Tetragonal Ta2VC3 from first principles

This crystal was derived from Ta2NbC3 (P4/nmm; itself made from TaC by substitution) by replacing Nb by V.

How was it computed?
The geometry is from r2SCAN (our DFT code, 500 eV cutoff) under symmetry constraints. Values from the hybrid HSE06 (our DFT code) and PBEsol (our DFT code) follow a separate relaxation.

Computing times, on virtual CPUs of a shared AMD EPYC server
Method | k-points | One run
r2SCAN (our DFT code) | 9×9×2 | 36 s on 1 CPU
PBEsol (our DFT code) | 9×9×2 | 17 s on 1 CPU
r2SCAN+SOC (our DFT code) | 9×9×2 | 91 s on 1 CPU
HSE06 (our DFT code) | 9×9×2 | 96 s on 2 CPUs
PBEsol+DMFT (w2dynamics) | 12×12×4 | not given
One run is the wall time to compute the 12-atom cell from scratch, at fixed geometry with those k-points, plus any analysis of its bands, orbitals and charges, which differs between methods. DMFT's k-points and times are for primitive cells, which can have fewer atoms, and one run covers its bands and all the iterations of its loop.

The formation energy's elemental references include diamond-cubic C. HSE06 tends to make a metal's bands too wide and its moments too large, so a GGA is often nearer to measurement. The density of states is a broadened average over interpolated bands, and can be 20% or more from the value at the Fermi level itself.

What does the calculation predict?
Property | r2SCAN | HSE06 | PBEsol
Formation energy (eV/atom) | −0.654 | −0.635 | −0.587
Volume per atom (Å³) | 10.52 | 10.39 | 10.34
Bulk modulus (GPa) | n/a | 335 | 328
Density of states within 0.4 eV of E_F (states/eV per atom) | 0.41 | 0.30 | 0.42
Shear modulus (GPa) | n/a | 236 | 219
Debye temperature from elasticity (K) | n/a | 670 | 646

It has no band gap in r2SCAN, and the states at the Fermi level are mainly V d and Ta d. It has none in HSE06 either. Dynamical mean-field theory (PBEsol+DMFT in w2dynamics; U = 4.9 eV and J = 0.64 eV on V d) describes the paramagnet at 600 K. Such results depend on U and J. The paramagnet is a Fermi liquid. It has a mass enhancement of 1.2 and no large unscreened d moment.

What is known of its stability?
At 0 K, PBEsol finds an imaginary vibration in a supercell of 384 atoms, which may only come from too few k-points, though PBEsol in the program VASP finds no imaginary vibration at the zone centre.

Where are the atoms?
The crystal is tetragonal (P4/nmm). Its primitive cell in POSCAR format:
Ta2VC3
1.0
3.0994 0 0
0 3.0994 0
0 0 13.1424
C V Ta
6 2 4
Direct
0.5 0 0.077
0 0.5 0.2425
0.5 0 0.4122
0 0.5 0.5878
0.5 0 0.7575
0 0.5 0.923
0.5 0 0.9262
0 0.5 0.0738
0.5 0 0.238
0 0.5 0.4167
0.5 0 0.5833
0 0.5 0.762